Zn3Y2Si3N8 (Pm)

This crystal was modelled from Zn3In2Si3N8 (Pm; itself made from InGa3N4 by substitution) by replacing In by Y.

How was it computed?
The geometry is from PBEsol (VASP, 520 eV cutoff) under symmetry constraints. Single-point runs followed with the hybrid HSE06@PBE (GPAW). Values from the machine-learned potential PET-MAD-S 1.6 follow a separate relaxation.

Computing times, on virtual CPUs of a shared server
Method | k-points | One run
PBEsol (VASP) | 5×8×3 | not given
rSCAN (GPAW) | 5×8×3 | 15 min on 8 CPUs
HSE06@PBE (GPAW) | 3×5×2 | 6.6 min on 6 CPUs
PET-MAD-S 1.6 | n/a | under 1 s on 1 CPU
One run is the wall time to compute the 16-atom cell from scratch, at fixed geometry with those k-points, plus any analysis of its bands, orbitals and charges, which differs between methods.

A machine-learned potential finds that this structure, once disturbed, distorts and gains at least 35 meV per atom.

Where are the atoms?
The crystal is monoclinic (Pm). Its primitive cell in POSCAR format:
Zn3Y2Si3N8
1.0
5.6566 0 -0.358
0 3.1471 0
-1.13 0 10.6563
N Si Zn Y
8 3 3 2
Direct
0.1306 0.5 0.1051
0.2252 0.5 0.5467
0.0093 0 0.3007
0.0599 0 0.8056
0.5781 0 0.0716
0.6717 0 0.5652
0.4627 0.5 0.3384
0.6362 0.5 0.7942
0.1529 0.5 0.2658
0.7511 0 0.7383
0.5017 0.5 0.5033
0.1966 0.5 0.7186
0.023 0 0.4888
0.6293 0 0.2574
0.9146 0 0.0135
0.3903 0.5 0.9706

Y has 3 N at 2.10 to 2.23 Å; Si has 4 N at 1.71 to 1.91 Å.

What does the calculation predict?
Property | Method and value
Band gap (eV) | PBEsol gives 1.94, HSE06@PBE gives 3.39
Formation energy (eV/atom) | PBEsol gives −0.846, PET-MAD-S 1.6 gives −0.910
Volume per atom (Å³) | PBEsol gives 11.78, PET-MAD-S 1.6 gives 11.88
Harmonic-mean electron mass (m_e) | PBEsol gives 0.482
Harmonic-mean hole mass (m_e) | PBEsol gives 1.05

In PBEsol the gap is indirect; the valence edge is mainly N p and Zn d.

What is known of its stability?
At 0 K, PET-MAD-S 1.6 finds it unstable against strain.